Nd2Ni2O5 (Pbam)

The starting structure is that of Pr2Cu2O5 (Pbam), with Pr replaced by Nd, and Cu replaced by Ni.

Method
VASP relaxed the atoms and the lattice in PBE+U, with PBE PAW potentials (O, Ni_pv, Nd_3), a 520 eV cutoff, Gaussian smearing of 0.05 eV, U = 6.2 eV on Ni d and 4×2×6 k-points along the computed cell's own vectors. r2SCAN was run once at that geometry, with no U, from the same starting spins. The spins are collinear and spin–orbit coupling is left out, so no moment has an orbital part. An atom's moment is the part within a sphere round it, so the atoms' moments needn't add up to the cell's. In a test, such moments on V to Ni lay typically 0.2 to 0.4 μB from measured ordered moments. In a test, a search of spin orders like the one below ended with antiparallel spins for three in four known antiferromagnets, and with parallel ones for seven in eight ferromagnets.

Computing times, on virtual CPUs of a shared server
Method | k-points | Work | Runs | Total CPU time
PBE+U (VASP) | 4×2×6 | 1 cell of 18 atoms, relaxed | 8 | 4 h
r2SCAN (VASP) | 4×2×6 | 1 cell of 18 atoms, fixed geometry | 1 | 34 min
A total includes any relaxation, mostly from another method's geometry, and further runs for band edges, spin states, other properties or references, whose cells and meshes can differ.

The 4f electrons of Nd are frozen in the core, as in Nd³⁺, so no computed moment includes theirs. By Hund's rules the free ion has 3.27 μB, from spin and orbit together, and a crystal's field can lower that. The PBE+U formation energy is against the pure elements, each relaxed by the same method but with no U on Ni. It includes the fitted corrections of Wang et al. (2021) that the Materials Project uses: −0.687 eV for each O and −2.541 eV for each Ni. In a test on known compounds, such values lay typically 0.05 eV per atom from measured enthalpies, and over 0.18 in one case of ten. It doesn't show whether the crystal is stable against other compounds.

Results
Net spin moment of the 18-atom cell, without the 4f electrons of Nd: PBE+U gives 0.00 μB, r2SCAN gives 0.00 μB
Formation energy: PBE+U gives −2.528 eV/atom
Volume: PBE+U gives 12.49 Å³ per atom

In PBE+U the state given has antiparallel spins that cancel, and a gap at the computed k-points. Its spins started with sizes of 3 μB on Ni. The crystal was first relaxed from a start with parallel spins, and two other patterns of signs were then tried at that geometry. The lower lay 36 meV per atom of Ni below the first state, so it was relaxed in its turn and is the one given. The first had parallel spins, with a net moment of 8.00 μB for this cell. An order that wasn't tried may lie lower. The relaxation kept the symmetry of the atoms and their starting spins. Any distortions of under 0.02 Å were then averaged out.

Structure
The crystal is orthorhombic (Pbam). Its 18-atom cell in POSCAR format:
Nd2Ni2O5
1.0
5.7576 0 0
0 9.9276 0
0 0 3.9333
O Ni Nd
10 4 4
Direct
0.7703 0.3964 0.5
0.2297 0.6036 0.5
0.2703 0.1036 0.5
0.7297 0.8964 0.5
0.1075 0.297 0
0.8925 0.703 0
0.6075 0.203 0
0.3925 0.797 0
0.5 0.5 0
0 0 0
0.7892 0.3821 0
0.2108 0.6179 0
0.2892 0.1179 0
0.7108 0.8821 0
0.8401 0.14 0.5
0.1599 0.86 0.5
0.3401 0.36 0.5
0.6599 0.64 0.5

Spin moments in μB, without the 4f electrons of Nd, in the same order of atoms:
PBE+U: 0.05 −0.05 −0.05 0.05 −0.02 0.02 0.02 −0.02 0.00 0.00 1.73 −1.73 −1.73 1.73 0.00 0.00 0.00 0.00
r2SCAN: 0.07 −0.07 −0.07 0.07 −0.04 0.04 0.04 −0.04 0.00 0.00 1.54 −1.54 −1.54 1.54 −0.01 0.01 0.01 −0.01